Monoclinic Pt3S4TeSe from first principles

This crystal was built from Pt3S4Te2 (C2/m; itself made from PtS2 by substitution) by replacing 50% of the Te by Se in an ordered pattern.

Method
We optimised the atoms and lattice with plane-wave r2SCAN+D3(BJ) in our DFT code, keeping the symmetry. We then ran the hybrid HISS (our DFT code) on the result. For comparison we relaxed it with the hybrid HSE06+D3(BJ) (our DFT code) and rVV10 (our DFT code).

Computing times, on virtual CPUs of a shared AMD EPYC server
Method | k-points | One run
r2SCAN+D3(BJ) (our DFT code) | 6×6×6 | 3 min on 1 CPU
r2SCAN+D3(BJ) (VASP) | 6×6×6 | not given
rVV10 (our DFT code) | 6×6×6 | 1.8 min on 1 CPU
MS-B86bl (VASP) | 6×6×6 | not given
r2SCAN+rVV10 (VASP) | 6×6×6 | not given
HISS (our DFT code) | 3×3×3 | 1.7 min on 1 CPU
HSE06+D3(BJ) (our DFT code) | 3×3×3 | 1.8 min on 1 CPU
One run is the wall time to compute the 9-atom cell from scratch, at fixed geometry with those k-points, plus any analysis of its bands, orbitals and charges, which differs between methods. Semilocal runs correct the energies, forces and stresses of HSE06+D3(BJ) (our DFT code) for a coarse k-mesh, and a single run's time leaves them out.

Spin-orbit coupling is left out of the properties listed below, though the crystal holds Pt and Te. The formation energy's elemental references include the S8 molecule. HSE06+D3(BJ) (our DFT code): In tests on layered crystals, this functional made a layer's own lattice about 1% too small, and put the layers about 3% too close. HISS is a doubly range-separated hybrid on PBE, with exact exchange only at middle range. The HSE06+D3(BJ) k-mesh is coarse, which can put its gap about 0.05 eV off.

Structure
The crystal is monoclinic, Cm (No. 8), with a = 6.316 Å, b = 10.950 Å, c = 5.376 Å, β = 91.4°. Its sites are S 4b (0.173, 0.1651, 0.218), 4b (0.324, 0.3378, 0.774); Se 2a (0.337, 0, 0.748); Te 2a (0.669, 0, 0.277); Pt 2a (0.004, 0, 0.997), 4b (0.498, 0.1719, 0.997).

Properties
Property | Method and value
Band gap (eV) | r2SCAN+D3(BJ) gives 0.29, HSE06+D3(BJ) gives 0.02, rVV10 gives 0.00, HISS gives 0.79
Formation energy (eV/atom) | r2SCAN+D3(BJ) gives −0.464, HSE06+D3(BJ) gives −0.483, rVV10 gives −0.402
Volume per atom (Å³) | r2SCAN+D3(BJ) gives 20.65, HSE06+D3(BJ) gives 18.64, rVV10 gives 21.19
Bulk modulus (GPa) | rVV10 gives 47
Shear modulus (GPa) | rVV10 gives 28
Debye temperature from elasticity (K) | rVV10 gives 224

Stability
At 0 K, r2SCAN+D3(BJ) finds no imaginary vibration at the zone centre.